Ta2W3MoC6 (Cm)

The starting structure is that of WC (P-6m2), with 1/3 of the W replaced by Ta and 1/6 of the W replaced by Mo in one ordered arrangement.

Method
The geometry is from PBEsol (VASP, 520 eV cutoff) under symmetry constraints. Values from the machine-learned potential PET-OMat-S follow a separate relaxation.

Computing times, on virtual CPUs of a shared server
Method | k-points | One run
PBEsol (VASP) | 8×8×5 | 2.7 min on 6 CPUs
r2SCAN (VASP) | 8×8×5 | 2.9 min on 8 CPUs
PET-OMat-S | n/a | under 1 s on 1 CPU
One run is the wall time to compute the 12-atom cell from scratch, at fixed geometry with those k-points, plus any analysis of its bands, orbitals and charges, which differs between methods.

The density of states is a broadened average over interpolated bands, and can be 20% or more from the value at the Fermi level itself. The formation energy's elemental references include diamond-cubic C.

Structure
Monoclinic, Cm (No. 8), with a = 5.883 Å, b = 5.677 Å, c = 7.768 Å, β = 100.9°
C 4b (0.278, 0.249, 0.111), 4b (0.110, 1/4, 0.438), 4b (0.446, 0.250, 0.785)
Mo 2a (0.832, 0, 0.329)
Ta 2a (0.667, 0, 0.668), 2a (0.167, 0, 0.668)
W 2a (0.000, 0, 0.002), 2a (0.333, 0, 0.330), 2a (0.501, 0, 0.002)

Stability
At 0 K, PET-OMat-S finds no imaginary vibration in a supercell of 48 atoms.

Properties
Formation energy (eV/atom): PBEsol gives −0.228, PET-OMat-S gives −0.223
Volume per atom (Å³): PBEsol gives 10.61, PET-OMat-S gives 10.85
Bulk modulus (GPa): PET-OMat-S gives 336
Density of states within 0.4 eV of E_F (states/eV per atom): PBEsol gives 0.42

It has no band gap in PBEsol.